Relaxed structures: YZr2N3

In YZr2N3, one Zr atom in 8 was replaced by Sc, Sn or Hf. All runs used one cell of 24 atoms, in which the atoms and the lattice relaxed.

YZr2N3 (P-3m1), relaxed in N12 (VASP):
{"group": "P-3m1", "cell": {"a": 3.265, "c": 8.041}, "sites": [["N", "1b", 0, 0, 0.5], ["N", "2d", "1/3", "2/3", 0.8187], ["Y", "1a", 0, 0, 0], ["Zr", "2d", "1/3", "2/3", 0.3392]]}

YZr2N3 (P-3m1), relaxed in HSE06 (our DFT code):
{"group": "P-3m1", "cell": {"a": 3.285, "c": 8.085}, "sites": [["N", "1b", 0, 0, 0.5], ["N", "2d", "1/3", "2/3", 0.1813], ["Y", "1a", 0, 0, 0], ["Zr", "2d", "1/3", "2/3", 0.66]]}

Sc substituting for Zr in YZr2N3 (P-3m1), 1 in 8, relaxed in r2SCAN (our DFT code):
{"group": "P3m1", "cell": {"a": 6.587, "c": 8.124}, "sites": [["N", "1a", 0, 0, 0.8184], ["N", "1b", "1/3", "2/3", 0.4998], ["N", "1c", "2/3", "1/3", 0.1816], ["N", "3d", 0.1675, 0.335, 0.1822], ["N", "3d", 0.3317, 0.1659, 0.4992], ["N", "3d", 0.5002, 0.0005, 0.8186], ["Sc", "1a", 0, 0, 0.338], ["Y", "1b", "1/3", "2/3", 0.9983], ["Y", "3d", 0.333, 0.1665, 0.0012], ["Zr", "1c", "2/3", "1/3", 0.6634], ["Zr", "3d", 0.0007, 0.5003, 0.3389], ["Zr", "3d", 0.1662, 0.3324, 0.6601]]}

Sc substituting for Zr in YZr2N3 (P-3m1), 1 in 8, relaxed in PBEsol (our DFT code):
{"group": "P3m1", "cell": {"a": 6.536, "c": 8.065}, "sites": [["N", "1a", 0, 0, 0.8182], ["N", "1b", "1/3", "2/3", 0.4999], ["N", "1c", "2/3", "1/3", 0.1818], ["N", "3d", 0.1674, 0.3348, 0.1824], ["N", "3d", 0.3318, 0.1659, 0.4992], ["N", "3d", 0.5002, 0.0004, 0.8184], ["Sc", "1a", 0, 0, 0.338], ["Y", "1b", "1/3", "2/3", 0.9985], ["Y", "3d", 0.333, 0.1665, 0.0012], ["Zr", "1c", "2/3", "1/3", 0.6631], ["Zr", "3d", 0.0007, 0.5003, 0.3387], ["Zr", "3d", 0.1662, 0.3324, 0.6603]]}

Sc substituting for Zr in YZr2N3 (P-3m1), 1 in 8, relaxed in N12 (VASP):
{"group": "P3m1", "cell": {"a": 6.516, "c": 8.039}, "sites": [["N", "1a", 0, 0, 0.8186], ["N", "1b", "1/3", "2/3", 0.4998], ["N", "1c", "2/3", "1/3", 0.1815], ["N", "3d", 0.1674, 0.3347, 0.1823], ["N", "3d", 0.3313, 0.1657, 0.4989], ["N", "3d", 0.5002, 0.0005, 0.8187], ["Sc", "1a", 0, 0, 0.3381], ["Y", "1b", "1/3", "2/3", 0.9984], ["Y", "3d", 0.333, 0.1665, 0.0012], ["Zr", "1c", "2/3", "1/3", 0.6629], ["Zr", "3d", 0.0007, 0.5004, 0.3387], ["Zr", "3d", 0.1662, 0.3324, 0.6603]]}

Sc substituting for Zr in YZr2N3 (P-3m1), 1 in 8, relaxed in HSE06 (our DFT code):
{"group": "P3m1", "cell": {"a": 6.557, "c": 8.09}, "sites": [["N", "1a", 0, 0, 0.8183], ["N", "1b", "1/3", "2/3", 0.4998], ["N", "1c", "2/3", "1/3", 0.1816], ["N", "3d", 0.1675, 0.335, 0.1825], ["N", "3d", 0.3316, 0.1658, 0.499], ["N", "3d", 0.5003, 0.0005, 0.8186], ["Sc", "1a", 0, 0, 0.3379], ["Y", "1b", "1/3", "2/3", 0.9982], ["Y", "3d", 0.3332, 0.1666, 0.001], ["Zr", "1c", "2/3", "1/3", 0.6634], ["Zr", "3d", 0.0007, 0.5003, 0.3393], ["Zr", "3d", 0.1663, 0.3326, 0.66]]}

Sn substituting for Zr in YZr2N3 (P-3m1), 1 in 8, relaxed in r2SCAN (our DFT code):
{"group": "P3m1", "cell": {"a": 6.674, "c": 8.139}, "sites": [["N", "1a", 0, 0, 0.8198], ["N", "1b", "1/3", "2/3", 0.5016], ["N", "1c", "2/3", "1/3", 0.1847], ["N", "3d", 0.0022, 0.5011, 0.8203], ["N", "3d", 0.1733, 0.3465, 0.1797], ["N", "3d", 0.3565, 0.1783, 0.5075], ["Sn", "1a", 0, 0, 0.3304], ["Y", "1b", "1/3", "2/3", 0.9956], ["Y", "3d", 0.3341, 0.167, 0.001], ["Zr", "1c", "2/3", "1/3", 0.672], ["Zr", "3d", 0.1669, 0.3337, 0.6624], ["Zr", "3d", 0.5004, 0.0008, 0.3423]]}

Sn substituting for Zr in YZr2N3 (P-3m1), 1 in 8, relaxed in PBEsol (our DFT code):
{"group": "P3m1", "cell": {"a": 6.595, "c": 8.073}, "sites": [["N", "1a", 0, 0, 0.8202], ["N", "1b", "1/3", "2/3", 0.502], ["N", "1c", "2/3", "1/3", 0.1852], ["N", "3d", 0.1712, 0.3423, 0.1836], ["N", "3d", 0.3388, 0.1694, 0.5023], ["N", "3d", 0.5002, 0.0003, 0.8209], ["Sn", "1a", 0, 0, 0.329], ["Y", "1b", "1/3", "2/3", 0.9956], ["Y", "3d", 0.3353, 0.1676, 0.0003], ["Zr", "1c", "2/3", "1/3", 0.6712], ["Zr", "3d", 0.1674, 0.3347, 0.6639], ["Zr", "3d", 0.5001, 0.0002, 0.3425]]}

Sn substituting for Zr in YZr2N3 (P-3m1), 1 in 8, relaxed in N12 (VASP):
{"group": "P3m1", "cell": {"a": 6.572, "c": 8.044}, "sites": [["N", "1a", 0, 0, 0.8205], ["N", "1b", "1/3", "2/3", 0.5019], ["N", "1c", "2/3", "1/3", 0.1852], ["N", "3d", 0.1706, 0.3411, 0.1843], ["N", "3d", 0.3361, 0.1681, 0.5012], ["N", "3d", 0.5003, 0.0006, 0.8212], ["Sn", "1a", 0, 0, 0.3292], ["Y", "1b", "1/3", "2/3", 0.9953], ["Y", "3d", 0.3352, 0.1676, 0.0003], ["Zr", "1c", "2/3", "1/3", 0.6709], ["Zr", "3d", 0.1673, 0.3346, 0.6636], ["Zr", "3d", 0.5002, 0.0005, 0.343]]}

Sn substituting for Zr in YZr2N3 (P-3m1), 1 in 8, relaxed in HSE06 (our DFT code):
{"group": "P3m1", "cell": {"a": 6.649, "c": 8.105}, "sites": [["N", "1a", 0, 0, 0.8198], ["N", "1b", "1/3", "2/3", 0.5015], ["N", "1c", "2/3", "1/3", 0.1846], ["N", "3d", 0.0028, 0.5014, 0.8198], ["N", "3d", 0.1732, 0.3463, 0.1795], ["N", "3d", 0.3604, 0.1802, 0.5082], ["Sn", "1a", 0, 0, 0.3314], ["Y", "1b", "1/3", "2/3", 0.9957], ["Y", "3d", 0.3337, 0.1669, 0.001], ["Zr", "1c", "2/3", "1/3", 0.6718], ["Zr", "3d", 0.1668, 0.3337, 0.6618], ["Zr", "3d", 0.5006, 0.0011, 0.3426]]}

Hf substituting for Zr in YZr2N3 (P-3m1), 1 in 8, relaxed in r2SCAN (our DFT code):
{"group": "P3m1", "cell": {"a": 6.593, "c": 8.115}, "sites": [["Hf", "1a", 0, 0, 0.338], ["N", "1a", 0, 0, 0.8186], ["N", "1b", "1/3", "2/3", 0.4998], ["N", "1c", "2/3", "1/3", 0.1811], ["N", "3d", 0.0005, 0.5002, 0.819], ["N", "3d", 0.1645, 0.329, 0.1833], ["N", "3d", 0.3276, 0.1638, 0.4979], ["Y", "1b", "1/3", "2/3", 0.001], ["Y", "3d", 0.334, 0.167, 0.9993], ["Zr", "1c", "2/3", "1/3", 0.6599], ["Zr", "3d", 0.1671, 0.3343, 0.6608], ["Zr", "3d", 0.5004, 0.0009, 0.3402]]}

Hf substituting for Zr in YZr2N3 (P-3m1), 1 in 8, relaxed in PBEsol (our DFT code):
{"group": "P3m1", "cell": {"a": 6.542, "c": 8.061}, "sites": [["Hf", "1a", 0, 0, 0.338], ["N", "1a", 0, 0, 0.8183], ["N", "1b", "1/3", "2/3", 0.4999], ["N", "1c", "2/3", "1/3", 0.1817], ["N", "3d", 0.0001, 0.5001, 0.8185], ["N", "3d", 0.1649, 0.3297, 0.1834], ["N", "3d", 0.3291, 0.1645, 0.4983], ["Y", "1b", "1/3", "2/3", 0.0008], ["Y", "3d", 0.3338, 0.1669, 0.9995], ["Zr", "1c", "2/3", "1/3", 0.6606], ["Zr", "3d", 0.167, 0.334, 0.6612], ["Zr", "3d", 0.5002, 0.0005, 0.3394]]}

Hf substituting for Zr in YZr2N3 (P-3m1), 1 in 8, relaxed in N12 (VASP):
{"group": "P3m1", "cell": {"a": 6.52, "c": 8.033}, "sites": [["Hf", "1a", 0, 0, 0.3378], ["N", "1a", 0, 0, 0.8185], ["N", "1b", "1/3", "2/3", 0.4998], ["N", "1c", "2/3", "1/3", 0.1811], ["N", "3d", 0.0004, 0.5002, 0.8189], ["N", "3d", 0.1642, 0.3284, 0.1837], ["N", "3d", 0.3279, 0.1639, 0.4978], ["Y", "1b", "1/3", "2/3", 0.0014], ["Y", "3d", 0.3338, 0.1669, 0.9994], ["Zr", "1c", "2/3", "1/3", 0.6603], ["Zr", "3d", 0.167, 0.3341, 0.6611], ["Zr", "3d", 0.5003, 0.0006, 0.3396]]}

Hf substituting for Zr in YZr2N3 (P-3m1), 1 in 8, relaxed in HSE06 (our DFT code):
{"group": "P3m1", "cell": {"a": 6.565, "c": 8.08}, "sites": [["Hf", "1a", 0, 0, 0.3384], ["N", "1a", 0, 0, 0.8186], ["N", "1b", "1/3", "2/3", 0.4998], ["N", "1c", "2/3", "1/3", 0.1811], ["N", "3d", 0.0006, 0.5003, 0.819], ["N", "3d", 0.1649, 0.3298, 0.1829], ["N", "3d", 0.3284, 0.1642, 0.4983], ["Y", "1b", "1/3", "2/3", 0.0009], ["Y", "3d", 0.3341, 0.167, 0.9993], ["Zr", "1c", "2/3", "1/3", 0.6596], ["Zr", "3d", 0.1672, 0.3344, 0.6604], ["Zr", "3d", 0.5004, 0.0008, 0.3406]]}
